Crystal record: La2AuZnAg2 (Cm)

This crystal was built from La2AuAg3 (Pmm2) by replacing 33.3% of the Ag by Zn in an ordered pattern.

How was it computed?
Our DFT code relaxed the cell in r2SCAN, with our DFT code's soft PAW datasets, plane waves to 500 eV, Gaussian smearing of 0.1 eV. A copy was also relaxed with the hybrid HSE06 (our DFT code), PBEsol (our DFT code) and the machine-learned potential MACE-MPA-0.

Computing times, on virtual CPUs of a shared AMD EPYC server
Method | k-points | One run
r2SCAN (our DFT code) | 6×6×6 | 2.8 min on 2 CPUs
PBEsol (our DFT code) | 6×6×6 | 3.4 min on 1 CPU
rMS-RPBEl (VASP) | 6×6×6 | not given
r2SCAN+SOC (our DFT code) | 6×6×6 | 3 min on 6 CPUs
HSE06 (our DFT code) | 6×6×6 | 1.7 min on 16 CPUs
HSE03 (our DFT code) | 6×6×6 | 1.7 min on 16 CPUs
MACE-MPA-0 | n/a | under 1 s on 1 CPU
One run is the wall time to compute the 12-atom cell from scratch, at fixed geometry with those k-points, plus any analysis of its bands, orbitals and charges, which differs between methods.

HSE06 tends to make a metal's bands too wide and its moments too large, so a GGA is often nearer to measurement. The density of states is a broadened average over interpolated bands, and can be 20% or more from the value at the Fermi level itself.

Where are the atoms?
{"space_group": "Cm (No. 8)", "abc_angstrom": [9.416, 7.498, 9.426], "angles": [90, 119.88, 90], "sites": [["Zn", "2a", 0.4164, 0, 0.3271], ["Ag", "2a", 0.9105, 0, 0.3258], ["Ag", "2a", 0.5674, 0, 0.6524], ["Ag", "2a", 0.0915, 0, 0.6647], ["Zn", "2a", 0.4146, 0, 0.825], ["Ag", "2a", 0.9083, 0, 0.8205], ["La", "4b", 0.2492, 0.2526, 0.9991], ["La", "4b", 0.2406, 0.2518, 0.4817], ["Au", "2a", 0.0924, 0, 0.1634], ["Au", "2a", 0.5647, 0, 0.1498]]}

What does the calculation predict?
Formation energy (eV/atom): r2SCAN gives −0.500, HSE06 gives −0.481, PBEsol gives −0.451, MACE-MPA-0 gives −0.487
Volume per atom (Å³): r2SCAN gives 24.04, HSE06 gives 24.35, PBEsol gives 22.90, MACE-MPA-0 gives 24.51
Density of states within 0.4 eV of E_F (states/eV per atom): r2SCAN gives 0.70, HSE06 gives 0.59, PBEsol gives 0.72

It has no band gap in r2SCAN. It has none in HSE06 or HSE03 either.

What is known of its stability?
At 0 K, r2SCAN finds a vibration that is very soft or unstable.